Fe6Al3VSi2 (Cmmm)

Fe6Al3VSi2 was derived from Fe2AlSi (P4/mmm) by replacing 33.3% of the Si by V in an ordered pattern.

How was it computed?
Structure relaxed by r2SCAN in our DFT code. Relaxed separately: the hybrid HSE06 (our DFT code) and PBEsol (our DFT code).

Computing times, on virtual CPUs of a shared AMD EPYC server
Method | k-points | One run
r2SCAN (our DFT code) | 8×6×8 | 1.7 min on 1 CPU
r2SCAN (VASP) | 8×6×8 | not given
PBEsol (our DFT code) | 8×6×8 | 66 s on 1 CPU
OFR2 (VASP) | 8×6×8 | not given
r2SCAN (our DFT code, second run) | 8×6×8 | 50 s on 1 CPU
HSE06 (our DFT code) | 8×6×8 | 50 s on 8 CPUs
One run is the wall time to compute the 12-atom cell from scratch, at fixed geometry with those k-points, plus any analysis of its bands, orbitals and charges, which differs between methods.

The properties listed below are for a state with no moment on Fe. HSE06 tends to make a metal's bands too wide and its moments too large, so a GGA is often nearer to measurement. The density of states is a broadened average over interpolated bands, and can be 20% or more from the value at the Fermi level itself.

Where are the atoms?
The crystal is orthorhombic (Cmmm). Its primitive cell in POSCAR format:
Fe6Al3VSi2
1.0
2.7889 0 -2.7889
0 5.6384 0
2.7872 0 5.5761
Al V Si Fe
3 1 2 6
Direct
0.5 0 0
0.8337 0 0.6674
0.1663 0 0.3326
0.5 0.5 0
0.8374 0.5 0.6748
0.1626 0.5 0.3252
0 0.7424 0
0.3308 0.7362 0.6616
0.6692 0.7362 0.3384
0 0.2576 0
0.3308 0.2638 0.6616
0.6692 0.2638 0.3384

What does the calculation predict?
Property | r2SCAN | HSE06 | PBEsol
Formation energy (eV/atom) | −0.280 | 0.010 | −0.553
Volume per atom (Å³) | 10.96 | 10.79 | 10.93
Bulk modulus (GPa) | n/a | 242 | 230
Density of states within 0.4 eV of E_F (states/eV per atom) | 0.70 | 0.29 | 0.74
Shear modulus (GPa) | n/a | 163 | 139
Debye temperature from elasticity (K) | n/a | 735 | 683

It has no band gap in r2SCAN, and the states at the Fermi level are mainly Fe d. It has none in HSE06 either.

What is known of its stability?
At 0 K, r2SCAN finds no imaginary vibration at the zone centre. Its r2SCAN energy of mixing from Fe2AlSi and Fe2AlV in the P4/mmm structure is −45 meV/atom.